Relaxed structures: Y4AgZn

In Y4AgZn, every Ag atom was replaced by Cu or Au. Each began in the structure of Y4AgZn, and the atoms and the lattice relaxed within its symmetry.

Y4AgZn (P4/mmm), relaxed in PBEsol (VASP):
{"group": "P4/mmm", "cell": {"a": 3.524, "c": 12.319}, "sites": [["Ag", "1a", 0, 0, 0], ["Y", "2g", 0, 0, 0.3597], ["Y", "2h", 0.5, 0.5, 0.1489], ["Zn", "1d", 0.5, 0.5, 0.5]]}

Y4AgZn (P4/mmm), relaxed in SCAN (VASP):
{"group": "P4/mmm", "cell": {"a": 3.57, "c": 12.605}, "sites": [["Ag", "1a", 0, 0, 0], ["Y", "2g", 0, 0, 0.3639], ["Y", "2h", 0.5, 0.5, 0.1426], ["Zn", "1d", 0.5, 0.5, 0.5]]}

Y4AgZn (P4/mmm), relaxed in OFR2 (VASP):
{"group": "P4/mmm", "cell": {"a": 3.543, "c": 12.472}, "sites": [["Ag", "1a", 0, 0, 0], ["Y", "2g", 0, 0, 0.3618], ["Y", "2h", 0.5, 0.5, 0.1465], ["Zn", "1d", 0.5, 0.5, 0.5]]}

Y4AgZn (P4/mmm), relaxed in vdW-DF-C09 (SIESTA):
{"group": "P4/mmm", "cell": {"a": 3.518, "c": 12.227}, "sites": [["Ag", "1a", 0, 0, 0], ["Y", "2g", 0, 0, 0.3582], ["Y", "2h", 0.5, 0.5, 0.1501], ["Zn", "1d", 0.5, 0.5, 0.5]]}

Y4CuZn (P4/mmm), relaxed in PBEsol (VASP):
{"group": "P4/mmm", "cell": {"a": 3.474, "c": 12.181}, "sites": [["Cu", "1a", 0, 0, 0], ["Y", "2g", 0, 0, 0.3567], ["Y", "2h", 0.5, 0.5, 0.1375], ["Zn", "1d", 0.5, 0.5, 0.5]]}

Y4CuZn (P4/mmm), relaxed in OFR2 (VASP):
{"group": "P4/mmm", "cell": {"a": 3.495, "c": 12.33}, "sites": [["Cu", "1a", 0, 0, 0], ["Y", "2g", 0, 0, 0.3593], ["Y", "2h", 0.5, 0.5, 0.1355], ["Zn", "1d", 0.5, 0.5, 0.5]]}

Y4CuZn (P4/mmm), relaxed in vdW-DF-C09 (SIESTA):
{"group": "P4/mmm", "cell": {"a": 3.462, "c": 12.064}, "sites": [["Cu", "1a", 0, 0, 0], ["Y", "2g", 0, 0, 0.3544], ["Y", "2h", 0.5, 0.5, 0.138], ["Zn", "1d", 0.5, 0.5, 0.5]]}

Y4AuZn (P4/mmm), relaxed in SCAN (VASP):
{"group": "P4/mmm", "cell": {"a": 3.57, "c": 12.528}, "sites": [["Au", "1a", 0, 0, 0], ["Y", "2g", 0, 0, 0.3637], ["Y", "2h", 0.5, 0.5, 0.1372], ["Zn", "1d", 0.5, 0.5, 0.5]]}

Y4AuZn (P4/mmm), relaxed in OFR2 (VASP):
{"group": "P4/mmm", "cell": {"a": 3.538, "c": 12.454}, "sites": [["Au", "1a", 0, 0, 0], ["Y", "2g", 0, 0, 0.3621], ["Y", "2h", 0.5, 0.5, 0.1418], ["Zn", "1d", 0.5, 0.5, 0.5]]}

Y4AuZn (P4/mmm), relaxed in vdW-DF-C09 (SIESTA):
{"group": "P4/mmm", "cell": {"a": 3.521, "c": 12.094}, "sites": [["Au", "1a", 0, 0, 0], ["Y", "2g", 0, 0, 0.357], ["Y", "2h", 0.5, 0.5, 0.1458], ["Zn", "1d", 0.5, 0.5, 0.5]]}

Y4CuZn (P4/mmm), held on the lattice of Y4AgZn, relaxed in r2SCAN (VASP):
{"group": "P4/mmm", "cell": {"a": 3.578, "c": 12.672}, "sites": [["Cu", "1a", 0, 0, 0], ["Y", "2g", 0, 0, 0.3619], ["Y", "2h", 0.5, 0.5, 0.1331], ["Zn", "1d", 0.5, 0.5, 0.5]]}

Y4CuZn (P4/mmm), held on the lattice of Y4AgZn, relaxed in PBEsol (VASP):
{"group": "P4/mmm", "cell": {"a": 3.524, "c": 12.319}, "sites": [["Cu", "1a", 0, 0, 0], ["Y", "2g", 0, 0, 0.3583], ["Y", "2h", 0.5, 0.5, 0.1363], ["Zn", "1d", 0.5, 0.5, 0.5]]}

Y4CuZn (P4/mmm), held on the lattice of Y4AgZn, relaxed in OFR2 (VASP):
{"group": "P4/mmm", "cell": {"a": 3.543, "c": 12.467}, "sites": [["Cu", "1a", 0, 0, 0], ["Y", "2g", 0, 0, 0.3604], ["Y", "2h", 0.5, 0.5, 0.1345], ["Zn", "1d", 0.5, 0.5, 0.5]]}

Y4CuZn (P4/mmm), held on the lattice of Y4AgZn, relaxed in vdW-DF-C09 (SIESTA):
{"group": "P4/mmm", "cell": {"a": 3.518, "c": 12.225}, "sites": [["Cu", "1a", 0, 0, 0], ["Y", "2g", 0, 0, 0.3556], ["Y", "2h", 0.5, 0.5, 0.137], ["Zn", "1d", 0.5, 0.5, 0.5]]}
